Relaxed structures: GaAlNP

Biaxial strain was applied to GaAlNP in the (0001) plane. Positive strain is tensile. Indices refer to the conventional cell of the ordered crystal (P3m1). The atoms and the rest of the lattice relaxed, so that the only stress is the imposed one.

GaAlNP (P3m1), -1% biaxial strain in the (0001) plane, relaxed in LDA (VASP):
{"group": "P3m1", "cell": {"a": 3.42, "c": 11.398}, "sites": [["Al", "1a", 0, 0, 0.7526], ["Al", "1c", "2/3", "1/3", 0.9565], ["Ga", "1a", 0, 0, 0.2513], ["Ga", "1c", "2/3", "1/3", 0.5413], ["N", "1a", 0, 0, 0.917], ["N", "1c", "2/3", "1/3", 0.7134], ["P", "1a", 0, 0, 0.4538], ["P", "1c", "2/3", "1/3", 0.1641]]}

GaAlNP (P3m1), -2% biaxial strain in the (0001) plane, relaxed in LDA (VASP):
{"group": "P3m1", "cell": {"a": 3.386, "c": 11.486}, "sites": [["Al", "1a", 0, 0, 0.7528], ["Al", "1c", "2/3", "1/3", 0.9566], ["Ga", "1a", 0, 0, 0.2528], ["Ga", "1c", "2/3", "1/3", 0.5423], ["N", "1a", 0, 0, 0.9165], ["N", "1c", "2/3", "1/3", 0.7129], ["P", "1a", 0, 0, 0.4531], ["P", "1c", "2/3", "1/3", 0.163]]}

GaAlNP (P3m1), -3% biaxial strain in the (0001) plane, relaxed in LDA (VASP):
{"group": "P3m1", "cell": {"a": 3.351, "c": 11.552}, "sites": [["Al", "1a", 0, 0, 0.7531], ["Al", "1c", "2/3", "1/3", 0.9575], ["Ga", "1a", 0, 0, 0.2537], ["Ga", "1c", "2/3", "1/3", 0.5428], ["N", "1a", 0, 0, 0.9162], ["N", "1c", "2/3", "1/3", 0.7122], ["P", "1a", 0, 0, 0.4522], ["P", "1c", "2/3", "1/3", 0.1624]]}

GaAlNP (P3m1), -3% biaxial strain in the (0001) plane, other dimensions held, relaxed in LDA (VASP):
{"group": "P3m1", "cell": {"a": 3.351, "c": 11.329}, "sites": [["Al", "1a", 0, 0, 0.7526], ["Al", "1c", "2/3", "1/3", 0.9559], ["Ga", "1a", 0, 0, 0.2528], ["Ga", "1c", "2/3", "1/3", 0.5428], ["N", "1a", 0, 0, 0.9172], ["N", "1c", "2/3", "1/3", 0.714], ["P", "1a", 0, 0, 0.4527], ["P", "1c", "2/3", "1/3", 0.162]]}
